Relaxed structures: HfTi4Al2C3

In HfTi4Al2C3, one Hf atom in 4 was replaced by Mn, Zr or Nb. All runs used one cell of 40 atoms, in which the atoms and the lattice relaxed.

HfTi4Al2C3 (R3m), relaxed in r2SCAN:
{"group": "R3m", "cell": {"a": 3.109, "c": 49.013}, "sites": [["Al", "3a", 0, 0, 0.405], ["Al", "3a", 0, 0, 0.5938], ["C", "3a", 0, 0, 0.0028], ["C", "3a", 0, 0, 0.1398], ["C", "3a", 0, 0, 0.8591], ["Hf", "3a", 0, 0, 0.3091], ["Ti", "3a", 0, 0, 0.214], ["Ti", "3a", 0, 0, 0.4994], ["Ti", "3a", 0, 0, 0.692], ["Ti", "3a", 0, 0, 0.7849]]}

HfTi4Al2C3 (R3m), relaxed in PBEsol:
{"group": "R3m", "cell": {"a": 3.09, "c": 48.716}, "sites": [["Al", "3a", 0, 0, 0.4064], ["Al", "3a", 0, 0, 0.5949], ["C", "3a", 0, 0, 0.141], ["C", "3a", 0, 0, 0.8601], ["C", "3a", 0, 0, 0.9971], ["Hf", "3a", 0, 0, 0.6907], ["Ti", "3a", 0, 0, 0.215], ["Ti", "3a", 0, 0, 0.3079], ["Ti", "3a", 0, 0, 0.5006], ["Ti", "3a", 0, 0, 0.7862]]}

Mn substituting for Hf in HfTi4Al2C3 (R3m), 1 in 4, spin-polarized, relaxed in r2SCAN:
{"group": "R3m", "cell": {"a": 6.172, "c": 48.82}, "sites": [["Al", "3a", 0, 0, 0.4047], ["Al", "3a", 0, 0, 0.5937], ["Al", "9b", 0.0026, 0.5013, 0.4046], ["Al", "9b", 0.1755, 0.351, 0.9279], ["C", "3a", 0, 0, 0.0025], ["C", "3a", 0, 0, 0.1399], ["C", "3a", 0, 0, 0.8597], ["C", "9b", 0.0071, 0.5035, 0.0014], ["C", "9b", 0.1667, 0.3334, 0.4733], ["C", "9b", 0.1671, 0.3342, 0.1928], ["Hf", "9b", 0.167, 0.334, 0.6418], ["Mn", "3a", 0, 0, 0.3117], ["Ti", "3a", 0, 0, 0.2142], ["Ti", "3a", 0, 0, 0.4997], ["Ti", "3a", 0, 0, 0.6911], ["Ti", "3a", 0, 0, 0.7848], ["Ti", "9b", 0.0005, 0.5003, 0.4997], ["Ti", "9b", 0.0009, 0.5005, 0.2149], ["Ti", "9b", 0.1667, 0.3334, 0.118], ["Ti", "9b", 0.1679, 0.3358, 0.0249]]}

Mn substituting for Hf in HfTi4Al2C3 (R3m), 1 in 4, spin-polarized, relaxed in PBEsol:
{"group": "R3m", "cell": {"a": 6.124, "c": 48.447}, "sites": [["Al", "3a", 0, 0, 0.4048], ["Al", "3a", 0, 0, 0.5932], ["Al", "9b", 0.0013, 0.5006, 0.4046], ["Al", "9b", 0.176, 0.3521, 0.9282], ["C", "3a", 0, 0, 0.0021], ["C", "3a", 0, 0, 0.1401], ["C", "3a", 0, 0, 0.8596], ["C", "9b", 0.0096, 0.5048, 0.0013], ["C", "9b", 0.1667, 0.3334, 0.4734], ["C", "9b", 0.1671, 0.3342, 0.1927], ["Hf", "9b", 0.1669, 0.3338, 0.6414], ["Mn", "3a", 0, 0, 0.3134], ["Ti", "3a", 0, 0, 0.2142], ["Ti", "3a", 0, 0, 0.4997], ["Ti", "3a", 0, 0, 0.6907], ["Ti", "3a", 0, 0, 0.7848], ["Ti", "9b", 0.0001, 0.5, 0.7847], ["Ti", "9b", 0.0006, 0.5003, 0.4997], ["Ti", "9b", 0.0008, 0.5004, 0.2149], ["Ti", "9b", 0.1678, 0.3356, 0.0248]]}

Zr substituting for Hf in HfTi4Al2C3 (R3m), 1 in 4, relaxed in r2SCAN:
{"group": "R3m", "cell": {"a": 6.222, "c": 49.071}, "sites": [["Al", "3a", 0, 0, 0.405], ["Al", "3a", 0, 0, 0.5939], ["Al", "9b", 0.0047, 0.5024, 0.5936], ["Al", "9b", 0.1671, 0.3342, 0.7384], ["C", "3a", 0, 0, 0.0029], ["C", "3a", 0, 0, 0.1398], ["C", "3a", 0, 0, 0.859], ["C", "9b", 0.0002, 0.5001, 0.8591], ["C", "9b", 0.1667, 0.3333, 0.4732], ["C", "9b", 0.1675, 0.335, 0.3364], ["Hf", "9b", 0.0001, 0.5001, 0.3093], ["Ti", "3a", 0, 0, 0.214], ["Ti", "3a", 0, 0, 0.4994], ["Ti", "3a", 0, 0, 0.6923], ["Ti", "3a", 0, 0, 0.7849], ["Ti", "9b", 0.0001, 0.5, 0.7849], ["Ti", "9b", 0.1667, 0.3334, 0.8327], ["Ti", "9b", 0.1668, 0.3335, 0.5472], ["Ti", "9b", 0.1669, 0.3338, 0.0254], ["Zr", "3a", 0, 0, 0.3086]]}

Zr substituting for Hf in HfTi4Al2C3 (R3m), 1 in 4, relaxed in PBEsol:
{"group": "R3m", "cell": {"a": 6.184, "c": 48.769}, "sites": [["Al", "3a", 0, 0, 0.4063], ["Al", "3a", 0, 0, 0.5949], ["Al", "9b", 0.0006, 0.5003, 0.5949], ["Al", "9b", 0.1683, 0.3367, 0.7399], ["C", "3a", 0, 0, 0.1412], ["C", "3a", 0, 0, 0.8601], ["C", "3a", 0, 0, 0.997], ["C", "9b", 0, 0.5, 0.8601], ["C", "9b", 0.0014, 0.5007, 0.9969], ["C", "9b", 0.1668, 0.3335, 0.4745], ["Hf", "9b", 0.1667, 0.3335, 0.0239], ["Ti", "3a", 0, 0, 0.215], ["Ti", "3a", 0, 0, 0.3077], ["Ti", "3a", 0, 0, 0.5007], ["Ti", "3a", 0, 0, 0.7862], ["Ti", "9b", 0.0001, 0.5, 0.5007], ["Ti", "9b", 0.0001, 0.5001, 0.7864], ["Ti", "9b", 0.0004, 0.5002, 0.3079], ["Ti", "9b", 0.1667, 0.3334, 0.5483], ["Zr", "3a", 0, 0, 0.6911]]}

Nb substituting for Hf in HfTi4Al2C3 (R3m), 1 in 4, relaxed in r2SCAN:
{"group": "R3m", "cell": {"a": 6.205, "c": 48.851}, "sites": [["Al", "3a", 0, 0, 0.4049], ["Al", "3a", 0, 0, 0.5934], ["Al", "9b", 0.0005, 0.5003, 0.4048], ["Al", "9b", 0.1723, 0.3446, 0.9278], ["C", "3a", 0, 0, 0.0024], ["C", "3a", 0, 0, 0.1399], ["C", "3a", 0, 0, 0.8595], ["C", "9b", 0, 0.5, 0.1399], ["C", "9b", 0.002, 0.501, 0.0024], ["C", "9b", 0.1668, 0.3336, 0.1926], ["Hf", "9b", 0.0004, 0.5002, 0.3086], ["Nb", "3a", 0, 0, 0.3102], ["Ti", "3a", 0, 0, 0.2142], ["Ti", "3a", 0, 0, 0.4995], ["Ti", "3a", 0, 0, 0.6915], ["Ti", "3a", 0, 0, 0.7848], ["Ti", "9b", 0.0001, 0.5, 0.7848], ["Ti", "9b", 0.0001, 0.5001, 0.4996], ["Ti", "9b", 0.0005, 0.5003, 0.2144], ["Ti", "9b", 0.1669, 0.3337, 0.0252]]}

Nb substituting for Hf in HfTi4Al2C3 (R3m), 1 in 4, relaxed in PBEsol:
{"group": "R3m", "cell": {"a": 6.168, "c": 48.546}, "sites": [["Al", "3a", 0, 0, 0.405], ["Al", "3a", 0, 0, 0.5933], ["Al", "9b", 0.0005, 0.5002, 0.4049], ["Al", "9b", 0.1718, 0.3437, 0.9276], ["C", "3a", 0, 0, 0.0025], ["C", "3a", 0, 0, 0.14], ["C", "3a", 0, 0, 0.8593], ["C", "9b", 0, 0.5, 0.14], ["C", "9b", 0.0021, 0.5011, 0.0024], ["C", "9b", 0.1668, 0.3336, 0.1924], ["Hf", "9b", 0.0002, 0.5001, 0.3087], ["Nb", "3a", 0, 0, 0.3103], ["Ti", "3a", 0, 0, 0.214], ["Ti", "3a", 0, 0, 0.4995], ["Ti", "3a", 0, 0, 0.6916], ["Ti", "3a", 0, 0, 0.7849], ["Ti", "9b", 0.0001, 0.5, 0.7849], ["Ti", "9b", 0.0001, 0.5, 0.4995], ["Ti", "9b", 0.0003, 0.5002, 0.2142], ["Ti", "9b", 0.1668, 0.3337, 0.0252]]}
